Relaxed structures from a DFT study of interstitial Cr in CdS (F-43m)

They can include metastable forms and reference structures, such as a clean host or a free molecule. Learned potentials proposed many of the starting structures, and made any amorphous part.

A periodic cell (Cd27CrS27, charge +4, atomic moments summing to 1.8 μB), relaxed in r2SCAN:
55
Lattice="-8.8163 0 8.8163 0 8.8163 8.8163 -8.8163 8.8163 0" pbc="T T T"
Cd -0.145 0.135 0.151
Cd -2.782 2.765 0.166
Cd -5.907 5.921 0.317
Cd -2.799 0.146 2.799
Cd -0.18 2.778 2.788
Cd -5.892 2.987 2.972
Cd -8.795 5.873 2.992
Cd -2.999 5.884 2.975
Cd -5.894 8.795 3.001
S -4.423 4.406 4.416
S -7.356 7.335 4.429
S -10.297 10.275 4.471
Cd -5.902 0.34 5.885
Cd -8.797 2.984 5.88
Cd -2.987 2.985 5.889
Cd -11.474 5.91 5.892
Cd -5.886 5.876 5.884
Cd -0.33 5.916 5.882
Cd -8.787 8.786 5.899
Cd -2.996 8.788 5.88
Cd -5.898 11.486 5.895
S -7.353 4.405 7.349
S -4.421 7.332 7.349
S -10.274 7.396 7.415
S -13.197 10.318 7.401
S -7.396 10.269 7.403
S -10.317 13.192 7.384
Cd -5.887 2.988 8.797
Cd -8.79 5.878 8.784
Cd -2.987 5.873 8.791
Cd -5.89 8.781 8.782
Cd -8.852 11.756 8.843
Cd -11.749 8.862 8.854
S -10.303 4.452 10.291
S -13.198 7.405 10.328
S -7.411 7.393 10.266
S -16.129 10.28 10.299
S -10.306 10.312 10.294
S -4.466 10.275 10.294
S -13.206 13.194 10.283
S -7.396 13.194 10.314
S -10.293 16.109 10.296
Cd -5.892 5.908 11.47
Cd -8.862 8.861 11.725
Cd -11.755 11.752 11.752
S -10.336 7.399 13.171
S -13.206 10.277 13.207
S -7.41 10.32 13.176
S -10.288 13.193 13.21
S -15.992 13.438 13.433
S -13.422 16.009 13.42
Cr -14.718 14.733 14.71
S -13.443 13.447 15.989
S -16.014 16.015 15.999
S -10.289 10.268 16.122

A periodic cell (Cd27CrS27, charge +2, atomic moments summing to 3.4 μB), relaxed in r2SCAN:
55
Lattice="-8.8163 0 8.8163 0 8.8163 8.8163 -8.8163 8.8163 0" pbc="T T T"
Cd -2.938 2.927 0.027
Cd -0.082 0.104 0.08
Cd -5.883 5.9 0.193
Cd -2.871 0.112 2.872
Cd -0.028 2.927 2.936
Cd -5.885 2.976 2.958
Cd -8.814 5.893 2.967
Cd -2.954 5.864 2.959
Cd -5.894 8.797 2.957
S -4.418 4.41 4.424
S -7.357 7.344 4.424
S -10.289 10.291 4.448
Cd -5.891 0.273 5.891
Cd -8.828 2.979 5.895
Cd -2.954 2.978 5.891
Cd -11.595 5.901 5.893
Cd -5.889 5.886 5.888
Cd -0.183 5.9 5.888
Cd -8.821 8.799 5.89
Cd -2.958 8.797 5.894
Cd -5.89 11.524 5.888
S -7.358 4.413 7.358
S -4.421 7.342 7.359
S -10.283 7.368 7.399
S -7.393 10.249 7.398
S -13.197 10.333 7.404
S -10.302 13.215 7.386
Cd -5.899 2.978 8.826
Cd -8.827 5.864 8.823
Cd -2.966 5.891 8.814
Cd -11.754 8.844 8.848
Cd -5.888 8.796 8.822
Cd -8.836 11.759 8.841
S -10.299 4.397 10.3
S -13.196 7.366 10.321
S -7.401 7.368 10.282
S -16.152 10.288 10.307
S -10.298 10.3 10.3
S -4.445 10.29 10.292
S -13.214 13.214 10.29
S -7.38 13.214 10.311
S -10.295 16.156 10.297
Cd -5.897 5.9 11.59
Cd -8.849 8.844 11.754
Cd -11.761 11.756 11.758
S -10.313 7.365 13.203
S -13.2 10.244 13.202
S -7.401 10.333 13.198
S -10.292 13.215 13.213
S -16.107 13.247 13.304
S -13.332 16.125 13.329
Cr -14.703 14.731 14.71
S -13.305 13.247 16.114
S -16.081 16.127 16.093
S -10.306 10.29 16.152

A periodic cell (Cd27CrS27, atomic moments summing to 3.3 μB), relaxed in r2SCAN:
55
Lattice="-8.8163 0 8.8163 0 8.8163 8.8163 -8.8163 8.8163 0" pbc="T T T"
Cd -2.861 2.863 0.09
Cd -5.816 5.812 0.065
Cd -8.741 8.761 0.075
Cd -5.839 2.889 2.978
Cd -8.756 5.811 3.003
Cd -2.891 5.841 2.979
Cd -11.698 8.743 2.989
Cd -5.813 8.759 3.008
Cd -8.732 11.71 2.997
S -4.38 4.372 4.439
S -10.266 10.265 4.423
S -7.306 7.297 4.467
Cd -5.84 5.841 5.93
Cd -14.645 8.742 5.93
Cd -8.808 8.79 5.889
Cd -11.727 11.727 5.909
Cd -8.741 14.654 5.938
Cd -8.729 2.863 5.958
Cd -2.867 8.74 5.951
S -10.374 7.33 7.262
S -7.356 10.355 7.26
S -7.293 4.363 7.422
S -4.366 7.287 7.418
S -13.216 10.266 7.368
S -10.267 13.206 7.366
Cd -8.95 5.803 8.689
Cd -5.803 8.955 8.675
Cd -11.749 8.791 8.824
Cd -8.801 11.739 8.831
Cd -14.636 11.715 8.905
Cd -11.696 14.652 8.895
S -7.917 7.913 9.714
S -10.215 4.362 10.345
S -13.17 7.299 10.33
S -4.37 10.207 10.339
S -10.375 10.355 10.275
S -7.309 13.154 10.326
S -16.093 10.221 10.357
S -13.211 13.224 10.357
S -10.212 16.098 10.351
Cd -6.516 6.56 11.116
Cd -8.96 8.954 11.826
Cd -11.754 11.753 11.828
Cr -13.905 13.905 12.559
S -16.103 13.217 13.243
S -13.203 16.101 13.243
S -10.218 7.288 13.267
S -13.149 10.197 13.301
S -7.298 10.207 13.261
S -10.193 13.133 13.299
Cd -14.619 11.754 14.698
Cd -11.758 14.592 14.692
S -10.215 10.208 16.237
S -16.097 16.098 16.237
S -13.151 13.135 16.259

A periodic cell (Cd27CrS27, charge +1, atomic moments summing to 3.9 μB), relaxed in r2SCAN:
55
Lattice="-8.8163 0 8.8163 0 8.8163 8.8163 -8.8163 8.8163 0" pbc="T T T"
Cd -0.033 0.054 0.043
Cd -2.946 2.93 0.033
Cd -5.895 5.895 0.127
Cd -2.921 0.063 2.916
Cd -0.02 2.933 2.933
Cd -5.893 2.963 2.96
Cd -8.828 5.902 2.961
Cd -2.951 5.872 2.964
Cd -5.889 8.811 2.962
S -4.424 4.412 4.428
S -7.358 7.348 4.426
S -10.289 10.296 4.433
Cd -5.888 0.152 5.887
Cd -8.835 2.964 5.899
Cd -2.946 2.967 5.886
Cd -11.658 5.898 5.876
Cd -5.894 5.888 5.894
Cd -0.114 5.891 5.898
Cd -8.826 8.816 5.885
Cd -2.953 8.809 5.903
Cd -5.889 11.632 5.893
S -7.364 4.414 7.36
S -4.425 7.346 7.362
S -10.29 7.364 7.374
S -13.215 10.315 7.379
S -7.377 10.268 7.377
S -10.302 13.22 7.381
Cd -5.895 2.968 8.823
Cd -8.84 5.873 8.821
Cd -2.953 5.903 8.825
Cd -11.764 8.836 8.836
Cd -5.898 8.806 8.827
Cd -8.829 11.761 8.838
S -10.3 4.407 10.301
S -13.213 7.359 10.316
S -7.387 7.354 10.285
S -16.151 10.292 10.306
S -10.298 10.292 10.298
S -4.447 10.291 10.294
S -13.216 13.219 10.287
S -7.377 13.223 10.314
S -10.295 16.169 10.3
Cd -5.882 5.894 11.649
Cd -8.841 8.833 11.759
Cd -11.766 11.757 11.763
S -10.306 7.36 13.225
S -13.216 10.266 13.228
S -7.387 10.311 13.221
S -10.29 13.218 13.22
S -13.255 16.17 13.246
S -16.139 13.247 13.267
Cr -14.689 14.718 14.699
S -13.267 13.249 16.148
S -10.304 10.292 16.17
S -16.15 16.163 16.157

A periodic cell (Cd27CrS27, charge +3, atomic moments summing to 2.6 μB), relaxed in r2SCAN:
55
Lattice="-8.8163 0 8.8163 0 8.8163 8.8163 -8.8163 8.8163 0" pbc="T T T"
Cd -2.914 2.951 0.051
Cd -0.18 0.195 0.174
Cd -5.905 5.904 0.286
Cd -2.786 0.202 2.779
Cd -0.07 2.937 2.894
Cd -5.892 2.962 2.986
Cd -8.798 5.883 2.986
Cd -2.981 5.887 2.976
Cd -5.895 8.807 2.982
S -4.426 4.41 4.422
S -7.357 7.348 4.427
S -10.276 10.309 4.451
Cd -5.895 0.207 5.882
Cd -8.793 2.961 5.89
Cd -2.995 2.962 5.888
Cd -11.5 5.9 5.879
Cd -5.89 5.885 5.886
Cd -0.293 5.903 5.895
Cd -8.803 8.805 5.89
Cd -2.981 8.81 5.891
Cd -5.897 11.534 5.887
S -7.356 4.412 7.352
S -4.426 7.349 7.352
S -10.276 7.392 7.397
S -13.218 10.286 7.379
S -7.394 10.279 7.391
S -10.336 13.185 7.386
Cd -5.895 2.96 8.785
Cd -8.807 5.885 8.797
Cd -2.989 5.885 8.792
Cd -5.89 8.809 8.795
Cd -11.756 8.852 8.848
Cd -8.853 11.761 8.845
S -10.3 4.454 10.297
S -13.202 7.393 10.33
S -7.403 7.396 10.264
S -16.147 10.307 10.319
S -10.305 10.299 10.296
S -4.452 10.31 10.274
S -13.21 13.183 10.26
S -7.392 13.185 10.332
S -10.298 16.126 10.298
Cd -5.888 5.902 11.484
Cd -8.855 8.853 11.743
Cd -11.756 11.757 11.748
S -10.332 7.395 13.196
S -13.209 10.276 13.207
S -7.388 10.289 13.208
S -10.267 13.183 13.207
S -16.099 13.349 13.314
S -13.395 15.967 13.384
Cr -14.702 14.607 14.707
S -16.025 15.966 16.018
S -10.321 10.309 16.147
S -13.308 13.332 16.112

A periodic cell (Cd64CrS64, charge +2, atomic moments summing to 3.4 μB), relaxed in r2SCAN:
129
Lattice="-11.755 0 11.755 0 11.755 11.755 -11.755 11.755 0" pbc="T T T"
Cd -5.851 5.855 0.011
Cd -8.799 8.822 0.205
Cd -2.919 0.014 2.919
Cd -5.862 2.955 2.92
Cd -8.802 5.871 2.958
Cd -11.763 8.831 2.96
Cd -5.853 8.799 2.967
Cd -8.822 11.767 2.965
S -4.403 4.408 4.405
S -7.344 7.345 4.407
S -10.283 10.285 4.407
S -13.218 13.226 4.402
Cd -5.782 0.115 5.78
Cd -0.009 5.856 5.849
Cd -8.81 2.992 5.855
Cd -2.919 2.956 5.863
Cd -11.751 5.893 5.876
Cd -5.871 5.883 5.873
Cd -14.661 8.829 5.865
Cd -8.813 8.819 5.881
Cd -2.964 8.8 5.856
Cd -5.878 11.747 5.879
Cd -11.751 11.757 5.873
Cd -8.827 14.655 5.853
S -7.342 4.416 7.343
S -10.284 7.349 7.343
S -4.405 7.345 7.346
S -13.219 10.289 7.344
S -7.344 10.284 7.345
S -10.286 13.219 7.345
S -16.157 13.231 7.365
S -13.206 16.176 7.351
Cd -8.807 0.278 8.806
Cd -11.777 2.988 8.822
Cd -5.855 2.993 8.811
Cd -14.67 5.872 8.822
Cd -8.813 5.893 8.813
Cd -2.955 5.872 8.804
Cd -17.425 8.832 8.812
Cd -11.746 8.82 8.814
Cd -5.88 8.819 8.813
Cd -0.196 8.822 8.801
Cd -8.814 11.749 8.814
Cd -14.66 11.764 8.813
Cd -2.963 11.766 8.822
Cd -11.772 14.66 8.804
Cd -5.853 14.655 8.827
Cd -8.812 17.387 8.81
S -10.282 4.414 10.281
S -13.222 7.348 10.282
S -7.342 7.349 10.284
S -16.132 10.313 10.318
S -10.285 10.287 10.285
S -4.405 10.285 10.284
S -13.228 13.225 10.295
S -7.345 13.219 10.286
S -19.059 13.277 10.322
S -10.316 16.118 10.317
S -16.148 16.174 10.295
S -13.24 19.083 10.306
Cd -11.751 5.885 11.749
Cd -8.815 8.82 11.745
Cd -11.751 11.75 11.75
Cd -11.772 0.053 11.774
Cd -14.687 2.944 11.752
Cd -8.822 2.988 11.776
Cd -5.875 5.893 11.751
Cd -14.665 8.803 11.772
Cd -2.958 8.831 11.763
Cd -17.613 11.777 11.776
Cd -5.872 11.757 11.751
Cd -14.691 14.699 11.76
Cd -8.804 14.659 11.773
Cd -11.765 17.62 11.767
S -13.217 4.406 13.217
S -16.169 7.343 13.213
S -10.283 7.348 13.221
S -13.227 10.291 13.225
S -7.344 10.289 13.219
S -22.022 13.219 13.214
S -16.155 13.233 13.232
S -10.295 13.225 13.227
S -4.401 13.226 13.218
S -19.086 16.172 13.229
S -13.226 16.166 13.227
S -7.351 16.174 13.208
S -16.152 19.106 13.224
S -10.305 19.081 13.245
S -13.197 22.043 13.199
S -19.062 10.31 13.259
Cd -11.753 2.944 14.686
Cd -14.687 5.871 14.686
Cd -8.824 5.87 14.666
Cd -11.775 8.803 14.661
Cd -5.865 8.829 14.659
Cd -14.694 11.758 14.693
Cd -8.813 11.765 14.658
Cd -17.629 14.698 14.695
Cd -11.76 14.699 14.691
Cd -14.693 17.635 14.693
S -10.321 10.314 16.128
S -10.295 16.173 16.15
S -19.073 19.081 16.133
S -13.212 7.343 16.169
S -16.157 10.287 16.16
S -19.089 13.218 16.157
S -13.232 13.233 16.155
S -7.365 13.231 16.156
S -22.029 16.167 16.166
S -16.159 16.164 16.158
S -13.225 19.105 16.154
S -16.164 22.037 16.163
Cd -8.815 8.831 17.417
Cd -11.778 11.777 17.612
Cd -14.696 14.698 17.628
Cd -17.622 17.617 17.619
S -13.254 10.309 19.066
S -16.156 13.218 19.091
S -10.323 13.278 19.059
S -19.066 16.109 19.066
S -13.23 16.173 19.086
S -16.137 19.083 19.073
S -21.963 19.139 19.16
S -19.2 21.983 19.193
Cr -20.56 20.606 20.564
S -13.212 13.218 22.024
S -16.166 16.167 22.03
S -19.163 19.138 21.97
S -21.956 22.001 21.963

A periodic cell (Cd64CrS64, charge +1, atomic moments summing to 3.9 μB), relaxed in r2SCAN:
129
Lattice="-11.755 0 11.755 0 11.755 11.755 -11.755 11.755 0" pbc="T T T"
Cd -0.025 0.032 0.026
Cd -2.94 2.941 0.004
Cd -5.854 5.854 0.024
Cd -8.818 8.82 0.136
Cd -2.937 0.009 2.937
Cd -5.877 2.941 2.936
Cd 0 2.941 2.94
Cd -2.939 5.872 2.938
Cd -8.811 5.87 2.955
Cd -11.766 8.826 2.956
Cd -5.865 8.807 2.957
Cd -8.82 11.764 2.955
S -4.409 4.405 4.407
S -7.346 7.344 4.41
S -10.285 10.284 4.41
S -13.222 13.224 4.408
Cd -5.845 0.039 5.842
Cd -2.935 2.943 5.872
Cd -8.812 2.96 5.865
Cd -11.754 5.883 5.879
Cd -5.877 5.877 5.878
Cd -0.021 5.855 5.853
Cd -14.677 8.826 5.865
Cd -8.816 8.817 5.881
Cd -2.955 8.807 5.869
Cd -11.755 11.756 5.877
Cd -5.879 11.751 5.881
Cd -8.822 14.674 5.867
S -7.348 4.408 7.346
S -10.286 7.345 7.347
S -4.409 7.343 7.348
S -13.223 10.284 7.346
S -7.346 10.282 7.348
S -16.162 13.225 7.349
S -10.285 13.22 7.347
S -13.219 16.165 7.35
Cd -8.815 0.15 8.813
Cd -11.769 2.961 8.823
Cd -5.864 2.962 8.808
Cd -14.68 5.87 8.822
Cd -8.817 5.882 8.816
Cd -2.952 5.871 8.81
Cd -17.497 8.821 8.808
Cd -11.752 8.817 8.815
Cd -5.88 8.816 8.817
Cd -0.131 8.818 8.82
Cd -14.678 11.765 8.808
Cd -8.816 11.75 8.816
Cd -2.954 11.762 8.823
Cd -11.766 14.674 8.809
Cd -5.865 14.672 8.825
Cd -8.815 17.49 8.816
S -10.286 4.408 10.285
S -13.224 7.344 10.285
S -7.347 7.344 10.286
S -16.142 10.302 10.302
S -10.286 10.282 10.286
S -4.409 10.284 10.287
S -13.226 13.222 10.29
S -7.347 13.219 10.287
S -19.08 13.251 10.304
S -10.303 16.134 10.304
S -16.159 16.163 10.29
S -13.244 19.083 10.306
Cd -8.822 2.961 11.765
Cd -11.757 5.877 11.754
Cd -5.879 5.883 11.752
Cd -14.68 8.809 11.762
Cd -8.817 8.816 11.751
Cd -2.953 8.825 11.765
Cd -17.626 11.764 11.762
Cd -11.754 11.751 11.751
Cd -5.877 11.754 11.756
Cd -14.694 14.694 11.756
Cd -8.81 14.673 11.766
Cd -11.76 17.624 11.763
S -13.223 4.404 13.225
S -16.165 7.346 13.222
S -10.286 7.343 13.222
S -19.081 10.3 13.249
S -13.228 10.286 13.223
S -7.348 10.283 13.223
S -22.034 13.222 13.224
S -16.16 13.224 13.226
S -10.292 13.221 13.225
S -4.409 13.224 13.224
S -19.095 16.163 13.226
S -13.226 16.159 13.226
S -7.352 16.165 13.221
S -16.16 19.098 13.225
S -10.304 19.084 13.248
S -13.22 22.039 13.222
Cd -8.822 5.869 14.676
Cd -11.769 8.806 14.673
Cd -5.865 8.826 14.675
Cd -14.695 11.756 14.693
Cd -8.814 11.762 14.677
Cd -17.631 14.694 14.693
Cd -11.758 14.694 14.694
Cd -14.694 17.632 14.693
S -10.308 10.298 16.138
S -19.081 19.083 16.139
S -13.223 7.345 16.165
S -16.16 10.286 16.164
S -19.095 13.221 16.163
S -13.227 13.223 16.161
S -7.355 13.223 16.161
S -22.034 16.164 16.167
S -16.161 16.159 16.161
S -10.292 16.163 16.161
S -13.226 19.098 16.161
S -16.163 22.039 16.163
Cd -8.812 8.82 17.492
Cd -11.765 11.762 17.624
Cd -14.695 14.693 17.63
Cd -17.627 17.623 17.625
S -13.246 10.299 19.085
S -16.161 13.22 19.098
S -10.308 13.25 19.081
S -19.082 16.132 19.085
S -13.228 16.163 19.096
S -22.021 19.115 19.119
S -16.141 19.083 19.081
S -19.113 22.038 19.108
Cr -20.554 20.577 20.563
S -13.223 13.222 22.037
S -16.166 16.164 22.038
S -19.118 19.114 22.026
S -22.022 22.031 22.025

A periodic cell (Cd64CrS64, charge +3, atomic moments summing to 2.6 μB), relaxed in r2SCAN:
129
Lattice="-11.755 0 11.755 0 11.755 11.755 -11.755 11.755 0" pbc="T T T"
Cd -2.939 2.94 0.002
Cd -0.113 0.131 0.111
Cd -5.771 5.815 0.091
Cd -8.822 8.834 0.295
Cd -5.87 2.966 2.912
Cd -2.933 5.869 2.938
Cd -14.662 11.749 2.91
Cd -11.752 14.696 2.943
Cd -8.808 5.866 2.993
Cd -11.76 8.817 2.999
Cd -5.857 8.812 2.989
Cd -8.81 11.769 2.993
S -4.407 4.409 4.412
S -7.349 7.355 4.419
S -10.28 10.287 4.418
S -13.223 13.222 4.405
Cd -5.632 0.246 5.633
Cd -0.095 5.812 5.766
Cd -8.815 2.991 5.875
Cd -2.907 2.969 5.875
Cd -11.747 5.889 5.885
Cd -5.878 5.886 5.878
Cd -14.644 8.82 5.878
Cd -8.814 8.823 5.896
Cd -2.993 8.816 5.857
Cd -11.748 11.764 5.88
Cd -5.887 11.757 5.886
Cd -8.818 14.662 5.87
S -7.348 4.421 7.349
S -10.284 7.35 7.344
S -4.419 7.355 7.349
S -13.211 10.287 7.347
S -7.347 10.293 7.347
S -16.144 13.244 7.377
S -10.28 13.225 7.35
S -13.204 16.191 7.369
Cd -8.817 0.23 8.811
Cd -11.757 2.988 8.81
Cd -5.878 2.988 8.815
Cd -14.641 5.861 8.825
Cd -8.815 5.902 8.815
Cd -2.996 5.869 8.812
Cd -17.354 8.835 8.809
Cd -11.735 8.822 8.814
Cd -5.896 8.824 8.814
Cd -0.302 8.834 8.817
Cd -8.814 11.748 8.815
Cd -14.637 11.77 8.813
Cd -2.995 11.772 8.81
Cd -11.759 14.663 8.813
Cd -5.866 14.662 8.822
Cd -8.817 17.391 8.816
S -10.277 4.415 10.278
S -13.209 7.351 10.279
S -7.343 7.35 10.284
S -16.107 10.327 10.325
S -10.282 10.291 10.282
S -4.418 10.288 10.28
S -13.221 13.239 10.299
S -7.349 13.225 10.281
S -19.071 13.252 10.311
S -10.317 16.138 10.322
S -16.166 16.159 10.302
S -13.279 19.064 10.322
Cd -11.748 5.881 11.748
Cd -5.886 5.889 11.747
Cd -8.813 8.824 11.735
Cd -11.74 11.761 11.74
Cd -5.879 11.765 11.749
Cd -8.812 2.987 11.756
Cd -14.634 8.814 11.768
Cd -3 8.819 11.762
Cd -17.608 11.779 11.769
Cd -14.693 14.7 11.766
Cd -8.807 14.664 11.764
Cd -11.776 17.625 11.775
S -13.215 4.404 13.221
S -16.15 7.379 13.229
S -10.277 7.351 13.209
S -13.219 10.318 13.218
S -7.346 10.288 13.211
S -22.005 13.216 13.218
S -16.155 13.235 13.229
S -10.299 13.239 13.221
S -4.402 13.22 13.226
S -19.082 16.16 13.223
S -13.232 16.163 13.23
S -7.363 16.186 13.21
S -16.165 19.085 13.23
S -13.202 22.009 13.204
S -19.053 10.329 13.276
S -10.321 19.061 13.278
Cd -8.821 5.865 14.64
Cd -11.765 8.819 14.63
Cd -5.877 8.822 14.646
Cd -8.812 11.772 14.636
Cd -14.692 11.77 14.69
Cd -17.62 14.698 14.693
Cd -11.766 14.701 14.691
Cd -14.694 17.625 14.694
S -10.324 10.33 16.106
S -7.375 13.244 16.146
S -19.071 19.066 16.119
S -16.146 22.008 16.149
S -13.224 7.385 16.154
S -16.164 10.315 16.161
S -19.084 13.237 16.166
S -13.231 13.237 16.152
S -22.017 16.177 16.172
S -16.157 16.16 16.156
S -10.302 16.161 16.165
S -13.229 19.085 16.164
Cd -8.813 8.836 17.357
Cd -11.77 11.78 17.604
Cd -14.693 14.698 17.619
Cd -17.611 17.624 17.61
S -13.279 10.334 19.05
S -16.167 13.238 19.083
S -10.314 13.256 19.067
S -19.067 16.138 19.071
S -13.223 16.161 19.081
S -16.116 19.063 19.071
S -21.962 19.243 19.201
S -19.277 21.839 19.276
Cr -20.577 20.483 20.608
S -21.908 21.864 21.901
S -13.217 13.217 22.005
S -16.166 16.172 22.023
S -19.172 19.215 21.985

A periodic cell (Cd27CrS27, charge +4, net moment 2 μB), relaxed in HSE06:
55
Lattice="-8.8163 0 8.8163 0 8.8163 8.8163 -8.8163 8.8163 0" pbc="T T T"
Cd -0.166 0.153 0.168
Cd -2.769 2.752 0.182
Cd -5.905 5.916 0.321
Cd -2.783 0.162 2.784
Cd -0.193 2.763 2.774
Cd -5.888 2.984 2.97
Cd -8.797 5.88 2.993
Cd -2.994 5.88 2.976
Cd -5.896 8.795 3
S -4.426 4.409 4.42
S -7.355 7.338 4.431
S -10.295 10.275 4.465
Cd -5.899 0.344 5.884
Cd -8.8 2.986 5.885
Cd -2.984 2.984 5.885
Cd -11.467 5.909 5.891
Cd -5.889 5.88 5.886
Cd -0.334 5.911 5.883
Cd -8.788 8.787 5.895
Cd -2.997 8.789 5.884
Cd -5.899 11.48 5.894
S -4.426 7.335 7.35
S -7.354 4.409 7.351
S -10.268 7.39 7.407
S -13.201 10.323 7.397
S -7.39 10.264 7.394
S -10.322 13.198 7.383
Cd -5.893 2.988 8.8
Cd -8.792 5.877 8.787
Cd -2.988 5.879 8.792
Cd -5.889 8.784 8.782
Cd -11.751 8.855 8.849
Cd -8.845 11.757 8.837
S -10.301 4.446 10.291
S -13.202 7.397 10.331
S -7.404 7.388 10.26
S -16.134 10.28 10.301
S -10.305 10.311 10.294
S -4.46 10.274 10.291
S -13.212 13.2 10.279
S -7.392 13.199 10.319
S -10.295 16.114 10.297
Cd -5.893 5.906 11.461
Cd -8.857 8.854 11.73
Cd -11.76 11.757 11.756
S -10.337 7.395 13.18
S -13.213 10.273 13.213
S -7.406 10.324 13.184
S -10.285 13.2 13.214
S -15.981 13.444 13.439
S -13.429 15.996 13.425
Cr -14.718 14.733 14.708
S -13.45 13.452 15.976
S -16.005 16.004 15.99
S -10.293 10.271 16.127

A periodic cell (Cd27CrS27, charge +3, net moment 3 μB), relaxed in HSE06:
55
Lattice="-8.8163 0 8.8163 0 8.8163 8.8163 -8.8163 8.8163 0" pbc="T T T"
Cd -2.911 2.947 0.054
Cd -0.186 0.2 0.181
Cd -5.902 5.902 0.287
Cd -2.782 0.202 2.776
Cd -0.072 2.933 2.892
Cd -5.888 2.964 2.982
Cd -8.799 5.886 2.986
Cd -2.978 5.881 2.973
Cd -5.9 8.81 2.983
S -4.427 4.412 4.423
S -7.356 7.348 4.429
S -10.277 10.31 4.442
Cd -5.895 0.206 5.882
Cd -8.797 2.964 5.893
Cd -2.99 2.964 5.884
Cd -11.496 5.901 5.88
Cd -5.892 5.886 5.888
Cd -0.293 5.901 5.891
Cd -8.803 8.809 5.884
Cd -2.983 8.814 5.896
Cd -5.897 11.522 5.888
S -7.357 4.414 7.353
S -4.43 7.35 7.352
S -10.266 7.388 7.39
S -13.223 10.292 7.375
S -7.389 10.274 7.386
S -10.334 13.194 7.383
Cd -5.898 2.964 8.79
Cd -8.809 5.881 8.8
Cd -2.989 5.888 8.794
Cd -11.759 8.845 8.841
Cd -5.885 8.813 8.796
Cd -8.848 11.761 8.841
S -10.3 4.445 10.296
S -13.209 7.389 10.335
S -7.397 7.392 10.255
S -16.154 10.31 10.319
S -10.304 10.295 10.295
S -4.444 10.311 10.274
S -13.215 13.193 10.263
S -7.388 13.193 10.331
S -10.299 16.13 10.298
Cd -5.89 5.902 11.482
Cd -8.849 8.846 11.746
Cd -11.759 11.76 11.751
S -10.338 7.392 13.202
S -13.214 10.276 13.212
S -7.384 10.296 13.213
S -10.269 13.192 13.212
S -16.089 13.348 13.321
S -13.399 15.952 13.389
Cr -14.706 14.609 14.708
S -16.021 15.954 16.016
S -13.315 13.332 16.101
S -10.321 10.312 16.153

A periodic cell (Cd27CrS27, charge +2, net moment 4 μB), relaxed in HSE06:
55
Lattice="-8.8163 0 8.8163 0 8.8163 8.8163 -8.8163 8.8163 0" pbc="T T T"
Cd -2.938 2.927 0.027
Cd -0.082 0.104 0.08
Cd -5.883 5.9 0.193
Cd -2.871 0.112 2.872
Cd -0.028 2.927 2.936
Cd -5.885 2.976 2.958
Cd -8.814 5.893 2.967
Cd -2.954 5.864 2.959
Cd -5.894 8.797 2.957
S -4.418 4.41 4.424
S -7.357 7.344 4.424
S -10.289 10.291 4.448
Cd -5.891 0.273 5.891
Cd -8.828 2.979 5.895
Cd -2.954 2.978 5.891
Cd -11.595 5.901 5.893
Cd -5.889 5.886 5.888
Cd -0.183 5.9 5.888
Cd -8.821 8.799 5.89
Cd -2.958 8.797 5.894
Cd -5.89 11.524 5.888
S -7.358 4.413 7.358
S -4.421 7.342 7.359
S -10.283 7.368 7.399
S -7.393 10.249 7.398
S -13.197 10.333 7.404
S -10.302 13.215 7.386
Cd -5.899 2.978 8.826
Cd -8.827 5.864 8.823
Cd -2.966 5.891 8.814
Cd -11.754 8.844 8.848
Cd -5.888 8.796 8.822
Cd -8.836 11.759 8.841
S -10.299 4.397 10.3
S -13.196 7.366 10.321
S -7.401 7.368 10.282
S -16.152 10.288 10.307
S -10.298 10.3 10.3
S -4.445 10.29 10.292
S -13.214 13.214 10.29
S -7.38 13.214 10.311
S -10.295 16.156 10.297
Cd -5.897 5.9 11.59
Cd -8.849 8.844 11.754
Cd -11.761 11.756 11.758
S -10.313 7.365 13.203
S -13.2 10.244 13.202
S -7.401 10.333 13.198
S -10.292 13.215 13.213
S -16.107 13.247 13.304
S -13.332 16.125 13.329
Cr -14.703 14.731 14.71
S -13.305 13.247 16.114
S -16.081 16.127 16.093
S -10.306 10.29 16.152

A periodic cell (Cd27CrS27, charge +1, net moment 5 μB), relaxed in HSE06:
55
Lattice="-8.8163 0 8.8163 0 8.8163 8.8163 -8.8163 8.8163 0" pbc="T T T"
Cd -0.04 0.058 0.047
Cd -2.935 2.924 0.039
Cd -5.895 5.896 0.134
Cd -2.916 0.064 2.913
Cd -0.031 2.926 2.924
Cd -5.89 2.963 2.96
Cd -8.827 5.901 2.957
Cd -2.956 5.876 2.962
Cd -5.89 8.815 2.96
S -4.422 4.411 4.427
S -7.357 7.348 4.425
S -10.292 10.295 4.431
Cd -5.889 0.151 5.888
Cd -8.831 2.96 5.898
Cd -2.951 2.964 5.887
Cd -11.65 5.898 5.878
Cd -5.892 5.887 5.893
Cd -0.124 5.894 5.899
Cd -8.825 8.819 5.885
Cd -2.955 8.813 5.901
Cd -5.889 11.636 5.892
S -7.361 4.411 7.36
S -4.422 7.345 7.362
S -10.287 7.364 7.376
S -13.217 10.312 7.377
S -7.376 10.271 7.377
S -10.307 13.218 7.378
Cd -5.894 2.963 8.823
Cd -8.833 5.876 8.822
Cd -2.952 5.901 8.825
Cd -11.766 8.835 8.835
Cd -5.892 8.812 8.825
Cd -8.832 11.763 8.836
S -10.301 4.411 10.302
S -13.215 7.361 10.317
S -7.383 7.359 10.285
S -16.157 10.29 10.305
S -10.298 10.29 10.3
S -4.439 10.292 10.296
S -13.218 13.217 10.284
S -7.375 13.219 10.315
S -10.295 16.171 10.299
Cd -5.883 5.896 11.645
Cd -8.838 8.832 11.764
Cd -11.766 11.759 11.764
S -10.311 7.359 13.226
S -13.217 10.267 13.227
S -7.382 10.311 13.221
S -10.286 13.216 13.221
S -13.242 16.178 13.238
S -16.16 13.236 13.25
Cr -14.692 14.713 14.702
S -10.303 10.29 16.172
S -13.248 13.238 16.167
S -16.164 16.172 16.172
